FeGe2SeTe2 (Immm)

FeGe2SeTe2 was built from SnGe2SeTe2 (Immm; itself made from GeTe by substitution) by replacing Sn by Fe.

The geometry is from r2SCAN (VASP, 500 eV cutoff) under symmetry constraints. Single-point runs followed with TM (VASP). Values from PBEsol (VASP) and the machine-learned potential PET-OMat-S follow a separate relaxation.

Computing times, on virtual CPUs of a shared Intel Xeon server
Method | k-points | One run
r2SCAN (VASP) | 9×9×9 | not given
PBEsol (VASP) | 9×9×9 | not given
TM (VASP) | 9×9×9 | not given
HSE06 (VASP) | 5×5×5 | not given
PET-OMat-S | n/a | under 1 s on 1 CPU
PBEsol+DMFT (w2dynamics) | 8×8×8 | 14 min on 8 CPUs
One run is the wall time to compute the 6-atom cell from scratch, at fixed geometry with those k-points, plus any analysis of its bands, orbitals and charges, which differs between methods. DMFT's k-points and times are for primitive cells, which can have fewer atoms, and one run covers its bands and all the iterations of its loop.

A machine-learned potential finds that this structure, once disturbed, distorts and gains at least 33 meV per atom. r2SCAN tends to overstate a metal's moments. TM is Tao and Mo's meta-GGA, which comes from an expansion of the density matrix. The density of states is a broadened average over interpolated bands, and can be 20% or more from the value at the Fermi level itself. Bulk FeGe2SeTe2 was computed with parallel spins. At its relaxed geometry under PBEsol, one antiparallel start ends about 65 meV per magnetic atom lower, so the moment, gap and stability given are not the ground state's.

The crystal is orthorhombic (Immm). Its primitive cell in extended XYZ format, in Å:
6
Lattice="-4.0253 0 0 0 5.8116 0 2.0127 -2.9058 -6.0585" pbc="T T T"
Ge 0 0 -4.16
Ge -2.013 2.906 -1.898
Se 0 2.906 0
Fe 0 0 0
Te -2.013 0 -1.927
Te 0 2.906 -4.131

At 0 K, PET-OMat-S finds it unstable, with imaginary vibration at the zone centre (down to 117i cm⁻¹). In r2SCAN it is unstable against its elements.

Property | Method and value
Formation energy (eV/atom) | r2SCAN gives 0.063, PBEsol gives 0.052, PET-OMat-S gives 0.047
Spin moment per atom (μB) | r2SCAN gives 0.66, PBEsol gives 0.59, TM gives 0.60
Volume per atom (Å³) | r2SCAN gives 23.62, PBEsol gives 22.36, PET-OMat-S gives 23.93
Bulk modulus (GPa) | PET-OMat-S gives 51
Density of states at E_F (states/eV per atom) | r2SCAN gives 0.94, PBEsol gives 0.96, TM gives 0.48

It has no band gap in r2SCAN, and the states at the Fermi level are mainly Fe d. Dynamical mean-field theory (PBEsol+DMFT in w2dynamics; U = 6.6 eV and J = 0.82 eV on Fe d; a static U of 3 eV on Se p and 2 eV on Te p) describes the paramagnet at 600 K. Such results depend on U and J, and some true Mott insulators stay metals. The paramagnet is a bad metal, in which d electrons of Fe scatter too strongly to form quasiparticles, so it has no mass enhancement. It has unscreened d moments of up to 3.9 μB.